Relaxed structures: Ga3Al2N2P3

In Ga3Al2N2P3, every P atom was replaced by As or Sb. Each began in the structure of Ga3Al2N2P3, and the atoms and the lattice relaxed within its symmetry.

Ga3Al2N2As3 (I-4m2), relaxed in PBEsol:
{"group": "I-4m2", "cell": {"a": 3.671, "c": 25.478}, "sites": [["Al", "4e", 0, 0, 0.3093], ["As", "2c", 0, 0.5, 0.25], ["As", "4f", 0, 0.5, 0.0591], ["Ga", "2b", 0, 0, 0.5], ["Ga", "4e", 0, 0, 0.1191], ["N", "4f", 0, 0.5, 0.6575]]}

Ga3Al2N2Sb3 (I-4m2), unstable to distortion according to a learned potential, relaxed in PBEsol:
{"group": "I-4m2", "cell": {"a": 3.725, "c": 28.738}, "sites": [["Al", "4e", 0, 0, 0.1845], ["Ga", "2a", 0, 0, 0], ["Ga", "4e", 0, 0, 0.3734], ["N", "4f", 0, 0.5, 0.1584], ["Sb", "2d", 0, 0.5, 0.75], ["Sb", "4f", 0, 0.5, 0.5612]]}

Ga3Al2N2As3 (I-4m2), held on the lattice of Ga3Al2N2P3, relaxed in r2SCAN:
{"group": "I-4m2", "cell": {"a": 3.587, "c": 24.944}, "sites": [["Al", "4e", 0, 0, 0.1907], ["As", "2d", 0, 0.5, 0.75], ["As", "4f", 0, 0.5, 0.559], ["Ga", "2a", 0, 0, 0], ["Ga", "4e", 0, 0, 0.3809], ["N", "4f", 0, 0.5, 0.1574]]}

Ga3Al2N2As3 (I-4m2), held on the lattice of Ga3Al2N2P3, relaxed in PBEsol:
{"group": "I-4m2", "cell": {"a": 3.585, "c": 24.866}, "sites": [["Al", "4e", 0, 0, 0.1902], ["As", "2d", 0, 0.5, 0.75], ["As", "4f", 0, 0.5, 0.5593], ["Ga", "2a", 0, 0, 0], ["Ga", "4e", 0, 0, 0.3802], ["N", "4f", 0, 0.5, 0.1576]]}
